Crystal record: BaSrHfNbO6 (P4/nmm)

BaSrHfNbO6 was modelled from BaSrHfNbO6 (F-43m) by rearranging the Sr and Ba atoms into a pattern of space group P4/nmm.

The geometry is from PBE (VASP, 520 eV cutoff) under symmetry constraints. Values from the machine-learned potential MACE-MPA-0 follow a separate relaxation.

Computing times, on virtual CPUs of a shared server
Method | k-points | One run
PBE (VASP) | 5×5×4 | 3.3 min on 4 CPUs
MACE-MPA-0 | n/a | under 1 s on 1 CPU
One run is the wall time to compute the 20-atom cell from scratch, at fixed geometry with those k-points, plus any analysis of its bands, orbitals and charges, which differs between methods.

The density of states is a broadened average over interpolated bands, and can be 20% or more from the value at the Fermi level itself. The k-mesh alone can make changes of about 3% in the density of states, so its trend here is hardly resolved.

The crystal is tetragonal, P4/nmm (No. 129, origin choice 1), with a = 5.835 Å, c = 8.257 Å. Its sites are O 2c (1/2, 0, 0.497), 2c (1/2, 0, 0.003), 8j (0.253, 0.247, 0.256); Sr 2b (0, 0, 1/2); Ba 2a (0, 0, 0); Nb 2c (1/2, 0, 0.253); Hf 2c (0, 1/2, 0.253).

Property | Method and value
Formation energy (eV/atom) | PBE gives −3.102, MACE-MPA-0 gives −3.191
Volume per atom (Å³) | PBE gives 14.06, MACE-MPA-0 gives 14.29
Density of states within 0.4 eV of E_F (states/eV per atom) | PBE gives 0.24

It has no band gap in PBE, and the states at the Fermi level are mainly Nb d.

At 0 K, MACE-MPA-0 finds it unstable, with imaginary vibration at the zone centre (down to 75i cm⁻¹).